Crystal record: Hf2ZrTiN4 (I4/mmm)

The starting structure is that of HfN (Fm-3m), with 1/4 of the Hf replaced by Ti and 1/4 of the Hf replaced by Zr in one ordered arrangement.

Method
We optimised the atoms and lattice with plane-wave PBEsol, keeping the symmetry. For comparison we relaxed it with the machine-learned potential PET-OMat-S.

Computing times, on virtual CPUs of a shared Intel Xeon (Granite Rapids) server
Method | k-points | One run
PBEsol | 12×12×12 | 1.7 min on 1 CPU
r2SCAN+SOC | 12×12×12 | 8.7 min on 2 CPUs
PET-OMat-S | n/a | under 1 s on 1 CPU
One run is the wall time to compute the 8-atom cell from scratch, at fixed geometry with those k-points, plus any analysis of its bands, orbitals and charges, which differs between methods.

The resistivity is only the part that phonons cause in a perfect, ordered crystal, by the Boltzmann equation with harmonic phonons and no thermal expansion. In tests, half of 39 compounds measured 1.2 to 2 times PBEsol's, in part from their defects. A third measured more, carbides often several times as much, and a few somewhat less. Spin-orbit coupling is left out, and can matter with Hf: in tests with Ta, W, Re, Ir and Pt, leaving it out put the resistivity 4 to 36% low. The mean over directions is the inverse of the mean conductivity, and is near a polycrystal's value.

Structure
data_Hf2ZrTiN4
_symmetry_space_group_name_H-M 'I4/mmm'
_symmetry_Int_Tables_number 139
_cell_length_a 4.459
_cell_length_b 4.459
_cell_length_c 8.892
_cell_angle_alpha 90
_cell_angle_beta 90
_cell_angle_gamma 90
loop_
_atom_site_label
_atom_site_fract_x
_atom_site_fract_y
_atom_site_fract_z
N1 0 0 0.2553
N2 0 0.5 0
Ti1 0 0 0.5
Zr1 0 0 0
Hf1 0 0.5 0.25

Stability
At 0 K, PBEsol finds no imaginary vibration in a supercell of 216 atoms.

Properties
Formation energy (eV/atom): PBEsol gives −1.875, PET-OMat-S gives −1.784
Volume per atom (Å³): PBEsol gives 11.05, PET-OMat-S gives 11.34
Resistivity from phonons at 300 K (mean over directions), in μΩ cm: PBEsol gives 17.8
Bulk modulus (GPa): PBEsol gives 280, PET-OMat-S gives 252

It has no band gap in PBEsol, and the states at the Fermi level are mainly Ti d and Hf d.